Computed properties of Rb2SrF2I2 (I4/mmm)

Rb2SrF2I2 was built from Rb2CaCl2I2 (I4/mmm) by replacing Cl by F, then replacing Ca by Sr.

Method
Structure relaxed by PBEsol in the program VASP. Also run on that structure: the hybrid HSE06 (Quantum ESPRESSO). Relaxed separately: the machine-learned potential SevenNet-0.

Computing times, on virtual CPUs of a shared Intel Xeon server
Method | k-points | One run
PBEsol (VASP) | 6×6×6 | not given
r2SCAN (VASP) | 6×6×6 | not given
OFR2 (VASP) | 6×6×6 | not given
DD-r2SCANH (VASP) | 3×3×3 | not given
HSE06 (Quantum ESPRESSO) | 3×3×3 | 14 min on 16 CPUs
SevenNet-0 | n/a | under 1 s on 1 CPU
One run is the wall time to compute the 7-atom cell from scratch, at fixed geometry with those k-points, plus any analysis of its bands, orbitals and charges, which differs between methods. One run of DD-r2SCANH (VASP) leaves out the run for its permittivity.

Spin-orbit coupling is left out of the properties listed below, though the crystal holds I. The formation energy's elemental references include the I2 molecule.

Structure
The crystal is tetragonal (I4/mmm). Its primitive cell in extended XYZ format, in Å:
7
Lattice="0 -4.8455 0 -4.8455 0 0 2.4227 -2.4227 -9.2734" pbc="T T T"
F 0 -2.423 0
F -2.423 0 0
Sr 0 0 0
Rb -2.423 -2.423 -2.256
Rb 0 -4.845 -7.018
I -2.423 -2.423 -6.029
I 0 -4.845 -3.244

Properties
Property | Method and value
Band gap (eV) | PBEsol gives 3.85, HSE06 gives 5.13
Formation energy (eV/atom) | PBEsol gives −2.503, SevenNet-0 gives −2.484
Volume per atom (Å³) | PBEsol gives 31.10, SevenNet-0 gives 33.95
Bulk modulus (GPa) | PBEsol gives 19, SevenNet-0 gives 19
Harmonic-mean electron mass (m_e) | PBEsol gives 0.339
Harmonic-mean hole mass (m_e) | PBEsol gives 1.01

In PBEsol the gap is direct; the valence edge is mainly I p; the conduction edge is mainly I s and Rb s. The hybrid DD-r2SCANH in the program VASP disagrees on the band gap, giving 6.65 eV.

Stability
At 0 K, PBEsol finds no imaginary vibration at the zone centre, though SevenNet-0 finds it unstable, with imaginary vibration in a supercell of 28 atoms (down to 90i cm⁻¹).